Relaxed structures: ZnSnGePAs

Superlattices of ZnSnGePAs and ZnSnGePBi were built with (010) interfaces. Each has n planes of As and then n of Bi, and n was varied. Indices refer to the conventional cell of the ordered crystal (P1). Each stands free: its atoms and lattice relaxed, so the two kinds of layer share one in-plane lattice. The two pure crystals are given unstrained, in the same structure.

ZnSnGePAs (P1), relaxed in HISS:
5
Lattice="-3.9049 -0.0052 0.0033 0.1178 -4.8106 -0.008 0.0509 2.3919 5.7716" pbc="T T T"
Zn 0.08 -4.807 -0.008
Sn -2.891 -1.692 1.799
As -0.928 -3.431 1.87
P -2.909 -0.822 4.198
Ge -0.938 0.635 4.213

Zn2Sn2Ge2P2BiAs (P1), 1 + 1 superlattice, relaxed in PBEsol:
10
Lattice="0.0066 -4.0563 -0.0165 -6.2958 -0.0461 -0.0189 2.6095 -0.3078 -8.9178" pbc="T T T"
Ge -1.619 -1.349 -7.888
Sn 1.522 -3.335 -6.917
P -1.023 -3.392 -6.615
Bi -3.973 -1.393 -5.022
Zn -1.686 -3.982 -4.445
Ge 0.189 -1.135 -3.289
Sn -2.882 -3.19 -2.185
P -5.47 -3.235 -2.045
As -2.273 -1.164 -0.549
Zn -0.007 -0.182 -0.079

Zn2Sn2Ge2P2BiAs (P1), 1 + 1 superlattice, relaxed in HSE06:
10
Lattice="0.0092 -4.0472 -0.0073 -6.3936 -0.0419 -0.041 2.6193 -0.2882 -9.0312" pbc="T T T"
Ge -1.648 -1.323 -8.018
Sn 1.491 -3.334 -6.941
P -1.05 -3.365 -6.707
Bi -4.073 -1.364 -5.13
Zn -1.717 -4.01 -4.492
Ge 0.232 -1.141 -3.351
Sn -2.949 -3.178 -2.207
P -5.538 -3.233 -2.101
As -2.339 -1.142 -0.584
Zn -0.021 -0.118 -0.05

Zn2Sn2Ge2P2BiAs (P1), 1 + 1 superlattice, relaxed in HISS:
10
Lattice="0.01 -4.0179 -0.0053 -6.3739 -0.0402 -0.0497 2.5987 -0.2823 -8.992" pbc="T T T"
Ge -1.646 -1.311 -7.993
Sn 1.47 -3.307 -6.902
P -1.053 -3.34 -6.68
Bi -4.076 -1.343 -5.126
Zn -1.715 -3.998 -4.467
Ge 0.237 -1.135 -3.34
Sn -2.947 -3.151 -2.2
P -5.519 -3.212 -2.101
As -2.34 -1.125 -0.594
Zn -0.018 -0.1 -0.036

Zn2Sn2Ge2P2BiAs (P1), 2 + 2 superlattice, relaxed in r2SCAN:
20
Lattice="0.0091 -4.0659 -0.0085 -6.3752 -0.0429 -0.0395 -1.1501 -0.6328 -18.0716" pbc="T T T"
Ge -5.444 -1.696 -17.158
Sn -2.295 -3.715 -16.068
P -4.846 -3.761 -15.846
Bi -1.504 -1.69 -14.178
Zn -5.481 -4.463 -13.67
Ge -3.582 -1.462 -12.376
Sn -6.734 -3.56 -11.459
P -2.911 -3.53 -11.097
Bi -5.904 -1.53 -9.59
Zn -3.559 -4.199 -8.914
Ge -1.619 -1.275 -7.781
Sn -4.783 -3.337 -6.668
P -1.005 -3.346 -6.484
As -4.158 -1.291 -5.054
Zn -1.886 -0.208 -4.468
Ge -6.113 -1.197 -3.515
Sn -2.967 -3.216 -2.272
P -5.555 -3.27 -2.192
As -2.349 -1.172 -0.65
Zn -0.046 -0.132 -0.142

Zn2Sn2Ge2P2BiAs (P1), 2 + 2 superlattice, relaxed in PBEsol:
20
Lattice="-0.0066 -3.8778 -0.0771 -6.3294 -0.066 -0.1035 -1.3209 -0.9122 -18.5508" pbc="T T T"
Ge -5.619 -2.017 -17.699
Sn -2.439 -3.772 -16.734
P -4.987 -3.994 -16.395
Bi -1.709 -1.893 -14.525
Zn -5.609 -0.74 -14.138
Ge -3.757 -1.535 -12.629
Sn -6.798 -3.564 -12.003
P -3.009 -3.521 -11.391
Bi -5.908 -1.668 -9.859
Zn -3.646 -4.106 -9.197
Ge -1.661 -1.212 -7.947
Sn -4.775 -3.231 -6.924
P -1.04 -3.193 -6.648
As -4.126 -1.319 -5.194
Zn -1.901 -0.285 -4.601
Ge -6.111 -1.222 -3.686
Sn -2.976 -3.111 -2.471
P -5.56 -3.203 -2.35
As -2.352 -1.203 -0.723
Zn -0.066 -0.295 -0.205

Zn2Sn2Ge2P2BiAs (P1), 2 + 2 superlattice, relaxed in HSE06:
20
Lattice="0.0116 -4.0442 -0.0083 -6.3907 -0.0388 -0.0455 -1.1692 -0.6276 -18.1346" pbc="T T T"
Ge -5.472 -1.687 -17.215
Sn -2.319 -3.687 -16.113
P -4.864 -3.731 -15.912
Bi -1.536 -1.674 -14.232
Zn -5.517 -4.422 -13.723
Ge -3.599 -1.464 -12.42
Sn -6.759 -3.539 -11.492
P -2.915 -3.509 -11.148
Bi -5.928 -1.521 -9.634
Zn -3.573 -4.164 -8.949
Ge -1.615 -1.282 -7.814
Sn -4.8 -3.319 -6.688
P -0.996 -3.327 -6.518
As -4.177 -1.287 -5.077
Zn -1.895 -0.2 -4.482
Ge -6.123 -1.197 -3.533
Sn -2.98 -3.193 -2.272
P -5.558 -3.247 -2.214
As -2.368 -1.162 -0.651
Zn -0.052 -0.125 -0.14

Zn2Sn2Ge2P2BiAs (P1), 2 + 2 superlattice, relaxed in HISS:
20
Lattice="0.0101 -4.0154 -0.0045 -6.3712 -0.0407 -0.0511 -1.1826 -0.6069 -18.0489" pbc="T T T"
Ge -5.462 -1.659 -17.136
Sn -2.337 -3.648 -16.025
P -4.861 -3.69 -15.831
Bi -1.541 -1.641 -14.178
Zn -5.507 -4.393 -13.644
Ge -3.577 -1.448 -12.376
Sn -6.758 -3.508 -11.434
P -2.914 -3.479 -11.097
Bi -5.931 -1.497 -9.602
Zn -3.576 -4.147 -8.901
Ge -1.611 -1.271 -7.785
Sn -4.802 -3.293 -6.657
P -1 -3.302 -6.49
As -4.182 -1.271 -5.064
Zn -1.894 -0.186 -4.453
Ge -6.104 -1.188 -3.523
Sn -2.983 -3.168 -2.254
P -5.541 -3.224 -2.209
As -2.368 -1.147 -0.656
Zn -0.048 -0.108 -0.126

ZnSnGePBi (P1), relaxed in PBEsol:
5
Lattice="-4.1863 0.048 0.0671 0.1934 -4.923 -0.0408 -0.075 2.4827 5.9181" pbc="T T T"
Bi -1.126 -3.549 1.774
Sn -3.182 -1.503 1.945
P -3.178 -0.739 4.398
Ge -1.034 0.592 4.477
Zn -3.934 -2.439 5.799

ZnSnGePBi (P1), relaxed in HSE06:
5
Lattice="-4.1691 0.0371 0.0614 0.1785 -5.0039 -0.0659 -0.0578 2.5534 6.0194" pbc="T T T"
Bi -1.1 -3.555 1.806
Sn -3.168 -1.543 1.99
P -3.174 -0.751 4.432
Ge -1.04 0.631 4.5
Zn -4.091 2.515 5.947

ZnSnGePBi (P1), relaxed in HISS:
5
Lattice="-4.1371 0.0335 0.0572 0.1729 -4.9888 -0.0722 -0.0494 2.5538 6.0009" pbc="T T T"
Bi -1.079 -3.527 1.803
Sn -3.138 -1.538 1.98
P -3.152 -0.752 4.405
Ge -1.035 0.635 4.476
Zn -4.058 2.501 5.928
